Crystal record: AlAsN2O (Cc)

AlAsN2O was modelled from AlVN2O (Cc; itself made from Si2N2O by substitution) by replacing V by As.

Method
Our DFT code relaxed the cell in PBEsol, with our DFT code's soft PAW datasets, plane waves to 420 eV, Gaussian smearing of 0.02 eV. That geometry also served for the hybrid PBEsol0 (our DFT code) and r2SCAN (VASP). A copy was also relaxed with the machine-learned potential PET-MAD-S 1.6+D3(BJ).

Computing times, on virtual CPUs of a shared Intel Xeon (Granite Rapids) server
Method | k-points | One run
PBEsol (our DFT code) | 5×5×5 | 58 s on 1 CPU
r2SCAN (VASP) | 5×5×5 | not given
PBEsol0 (our DFT code) | 3×3×3 | 85 s on 1 CPU
PET-MAD-S 1.6+D3(BJ) | n/a | under 1 s on 1 CPU
One run is the wall time to compute the 10-atom cell from scratch, at fixed geometry with those k-points, plus any analysis of its bands, orbitals and charges, which differs between methods.

Structure
The crystal is monoclinic (Cc). Its primitive cell in extended XYZ format, in Å:
10
Lattice="4.6814 -2.8989 0.0576 4.6814 2.8989 0.0576 0.0628 0 5.062" pbc="T T T"
N 2.049 0.782 3.237
N 7.387 -0.702 0.66
N 2.017 -0.782 0.706
N 7.419 0.702 3.191
O 4.679 -1.614 1.069
O 4.711 1.614 3.6
Al 1.651 0.867 1.447
Al 1.683 -0.867 3.978
As 7.766 -0.896 3.962
As 7.734 0.896 1.431

Al has 3 N at 1.84 to 1.90 and 1 O at 1.76 Å; As has 3 N at 1.73 to 1.81 and 1 O at 1.70 Å.

Stability
At 0 K, PBEsol finds no imaginary vibration at the zone centre.

Properties
Band gap (eV): PBEsol gives 3.21, PBEsol0 gives 5.52, r2SCAN gives 3.81
Formation energy (eV/atom): PBEsol gives −0.882
Volume per atom (Å³): PBEsol gives 13.74, PET-MAD-S 1.6+D3(BJ) gives 13.55
Bulk modulus (GPa): PBEsol gives 79, PET-MAD-S 1.6+D3(BJ) gives 76
Harmonic-mean electron mass (m_e): PBEsol gives 0.425
Shear modulus (GPa): PBEsol gives 59, PET-MAD-S 1.6+D3(BJ) gives 62

In PBEsol the gap is direct; the valence edge is mainly N p.